Relaxed structures: Ag4SiSe4

Films of Ag4SiSe4 with (010) faces were cut to different thicknesses. Each has the bulk's composition, and bare surfaces. Indices refer to the conventional cell of the ordered crystal (Cm). The in-plane lattice was held at the bulk's, and all atoms relaxed.

The (010) surface of Ag4SiSe4 (Cm), 4.4 Å film, relaxed in r2SCAN:
9
Lattice="6.8659 0.0323 0 -0.6375 6.6247 0 0 0 16.8447" pbc="T T F"
Se 6.137 5.895 6.526
Ag 4.114 4.378 7.036
Ag 5.698 1.034 8.422
Ag 3.037 2.015 8.422
Se 0.626 2.898 8.422
Si 0.282 5.162 8.422
Se 2.498 5.974 8.422
Ag 4.114 4.378 9.809
Se 6.137 5.895 10.318

The (010) surface of Ag4SiSe4 (Cm), 4.4 Å film, relaxed in PBEsol:
9
Lattice="6.7786 0.0001 0 -0.66 6.5266 0 0 0 16.8447" pbc="T T F"
Se 5.847 5.979 6.594
Ag 4.475 3.845 7.099
Ag 5.391 1.201 8.422
Ag 2.748 1.907 8.422
Se 0.466 2.996 8.422
Si 0.254 5.315 8.422
Se 2.551 5.838 8.422
Ag 4.475 3.845 9.746
Se 5.847 5.979 10.251

The (010) surface of Ag4SiSe4 (Cm), 8.8 Å film, relaxed in r2SCAN:
18
Lattice="6.8659 0.0323 0 -0.6375 6.6247 0 0 0 21.2368" pbc="T T F"
Se 5.711 5.95 6.414
Ag 5.404 1.453 7.654
Ag 4.278 4.186 7.915
Se 2.378 6.09 8.147
Si 0.164 5.449 8.164
Se 0.386 3.166 8.422
Ag 2.865 1.843 9.085
Se 6.079 6.536 9.988
Ag 5.377 2.957 10.214
Ag 1.625 6.253 11.022
Se 2.965 3.207 11.249
Ag 5.98 5.171 12.152
Se 3.5 6.495 12.815
Si 3.915 2.153 13.073
Se 6.13 2.794 13.09
Ag 1.164 0.858 13.322
Ag 1.653 4.749 13.583
Se 2.597 2.622 14.823

The (010) surface of Ag4SiSe4 (Cm), 8.8 Å film, relaxed in PBEsol:
18
Lattice="6.7786 0.0001 0 -0.66 6.5266 0 0 0 21.2368" pbc="T T F"
Se 5.606 5.851 6.437
Ag 5.261 1.343 7.769
Ag 4.268 4.105 7.942
Si 0.14 5.352 8.195
Se 2.384 5.969 8.34
Se 0.376 3.064 8.411
Ag 2.781 1.876 9.08
Se 5.937 6.437 9.982
Ag 5.301 2.908 10.235
Ag 1.581 6.171 11.002
Se 2.877 3.173 11.255
Ag 5.841 5.139 12.156
Se 3.435 6.327 12.826
Se 6.103 2.706 12.896
Si 3.86 2.089 13.041
Ag 1.209 0.842 13.294
Ag 1.542 4.606 13.468
Se 2.547 2.588 14.8

The (010) surface of Ag4SiSe4 (Cm), 13.2 Å film, relaxed in r2SCAN:
27
Lattice="6.8659 0.0323 0 -0.6375 6.6247 0 0 0 25.6289" pbc="T T F"
Se 5.672 5.953 6.388
Ag 4.189 4.157 7.728
Ag 5.296 1.316 7.831
Se 0.391 3.06 8.054
Si 0.115 5.367 8.121
Se 2.313 6.087 8.171
Ag 2.699 1.912 8.953
Ag 5.498 3.146 10.034
Se 5.915 6.123 10.04
Ag 1.504 6.418 10.91
Se 3.036 3.358 11.05
Se 3.9 0.021 12.814
Si 4.016 2.303 12.814
Se 6.292 2.516 12.814
Ag 1.143 4.402 12.814
Ag 6.207 6.523 12.814
Se 3.036 3.358 14.579
Ag 1.504 6.418 14.719
Ag 5.498 3.146 15.595
Se 5.915 6.123 15.589
Ag 2.699 1.912 16.676
Si 0.115 5.367 17.507
Se 2.313 6.087 17.458
Se 0.391 3.06 17.574
Ag 5.296 1.316 17.798
Ag 4.189 4.157 17.901
Se 5.672 5.953 19.241

The (010) surface of Ag4SiSe4 (Cm), 13.2 Å film, relaxed in PBEsol:
27
Lattice="6.7786 0.0001 0 -0.66 6.5266 0 0 0 25.6289" pbc="T T F"
Se 5.519 5.847 6.512
Ag 4.151 4.034 7.852
Ag 5.206 1.246 8.012
Se 0.376 2.969 8.124
Si 0.07 5.274 8.233
Se 2.293 5.974 8.268
Ag 2.645 1.889 8.998
Ag 5.442 3.119 10.154
Se 5.759 5.99 10.152
Ag 1.5 6.286 10.878
Se 2.937 3.338 11.058
Si 3.911 2.256 12.814
Se 6.206 2.47 12.814
Ag 1.127 4.351 12.814
Ag -0.584 6.474 12.814
Se 3.207 6.497 12.814
Se 2.937 3.338 14.571
Ag 1.5 6.286 14.751
Ag 5.442 3.119 15.475
Se 5.759 5.99 15.477
Ag 2.645 1.889 16.631
Si 0.07 5.274 17.396
Se 2.293 5.974 17.361
Se 0.376 2.969 17.505
Ag 5.206 1.246 17.616
Ag 4.151 4.034 17.777
Se 5.519 5.847 19.117

The (010) surface of Ag4SiSe4 (Cm), 17.6 Å film, relaxed in r2SCAN:
36
Lattice="6.8659 0.0323 0 -0.6375 6.6247 0 0 0 30.021" pbc="T T F"
Se 5.622 5.894 6.356
Ag 4.096 4.048 7.562
Ag 5.214 1.23 7.821
Se 0.304 2.972 8.025
Si 0.056 5.279 8.088
Se 2.262 5.987 8.138
Ag 2.625 1.807 8.95
Ag 5.278 3.172 9.931
Se 5.898 6.012 10.031
Ag 1.584 5.975 10.862
Se 2.838 3.257 11.06
Se 6.234 2.718 12.547
Ag 0.225 0.185 12.623
Si 3.987 2.239 12.731
Se 3.339 6.573 12.712
Ag 1.068 4.579 13.441
Se 2.929 3.021 14.645
Ag 2.383 0.324 14.827
Ag 5.498 3.652 15.194
Se 6.043 6.35 15.376
Ag 4.82 1.283 16.58
Se 0.225 3.245 17.309
Si 0.235 5.536 17.29
Ag 3.339 3.514 17.398
Se 2.482 6.014 17.474
Se 5.953 6.586 18.961
Ag 5.336 2.679 19.159
Se 2.784 2.683 19.99
Ag 1.527 6.468 20.09
Ag 5.739 5.135 21.071
Si 3.808 1.983 21.933
Se 6.014 2.691 21.883
Se 3.418 6.3 21.996
Ag 1.462 4.527 22.2
Ag 0.982 0.72 22.459
Se 2.507 2.565 23.665

The (010) surface of Ag4SiSe4 (Cm), 17.6 Å film, relaxed in PBEsol:
36
Lattice="6.7786 0.0001 0 -0.66 6.5266 0 0 0 30.021" pbc="T T F"
Se 5.468 5.794 6.523
Ag 4.039 3.959 7.742
Ag 5.128 1.17 8.039
Se 0.294 2.896 8.15
Si 0.002 5.2 8.254
Se 2.232 5.9 8.311
Ag 2.575 1.811 9.079
Ag 5.196 3.141 10.084
Se 5.74 5.903 10.196
Ag 1.554 5.883 10.913
Se 2.75 3.222 11.185
Se 6.188 2.639 12.559
Ag 0.3 0.209 12.703
Si 3.926 2.169 12.83
Se 3.27 6.399 12.799
Ag 1.095 4.51 13.448
Se 2.806 2.931 14.729
Ag 2.369 0.285 14.937
Ag 5.429 3.548 15.084
Se 5.865 6.194 15.292
Ag 4.814 1.247 16.573
Se 0.211 3.136 17.222
Si 0.207 5.432 17.191
Ag 3.359 3.472 17.318
Se 2.469 5.902 17.462
Se 5.809 6.485 18.836
Ag 5.273 2.619 19.108
Se 2.681 2.639 19.825
Ag 1.476 6.404 19.937
Ag 5.634 5.074 20.942
Se 5.952 2.637 21.71
Si 3.721 1.937 21.767
Se 3.353 6.16 21.871
Ag 1.409 4.433 21.982
Ag 0.98 0.695 22.279
Se 2.409 2.531 23.498
